Tetragonal AgPt2YO4 from first principles

AgPt2YO4 was derived from AgPt2BiO4 (C2/m; itself made from PdCoO2 by substitution) by replacing Bi by Y.

How was it computed?
The geometry is from PBEsol (VASP, 520 eV cutoff) under symmetry constraints. Values from the machine-learned potential MACE-MPA-0 follow a separate relaxation.

Computing times, on virtual CPUs of a shared server
Method | k-points | One run
PBEsol (VASP) | 10×10×10 | 5.1 min on 2 CPUs
MACE-MPA-0 | n/a | under 1 s on 1 CPU
One run is the wall time to compute the 8-atom cell from scratch, at fixed geometry with those k-points, plus any analysis of its bands, orbitals and charges, which differs between methods.

The density of states is a broadened average over interpolated bands, and can be 20% or more from the value at the Fermi level itself.

Where are the atoms?
The crystal is tetragonal (I4/mmm). Its primitive cell in extended XYZ format, in Å:
8
Lattice="0 4.025 0 -1.0636 0 3.8819 6.6519 -2.0125 -0.2641" pbc="T T T"
O 1.199 0 0.328
O 4.389 2.012 3.289
O 0.667 2.012 2.269
O 4.921 0 1.348
Ag 0 2.012 0
Pt 2.528 2.012 2.779
Pt 3.06 0 0.838
Y -0.532 0 1.941

What does the calculation predict?
Formation energy (eV/atom): PBEsol gives −1.164, MACE-MPA-0 gives −1.218
Volume per atom (Å³): PBEsol gives 12.85, MACE-MPA-0 gives 13.52
Bulk modulus (GPa): MACE-MPA-0 gives 171
Density of states at E_F (states/eV per atom): PBEsol gives 0.73

It has no band gap in PBEsol, and the states at the Fermi level are mainly Pt d and O p.

What is known of its stability?
At 0 K, MACE-MPA-0 finds no imaginary vibration in a supercell of 32 atoms.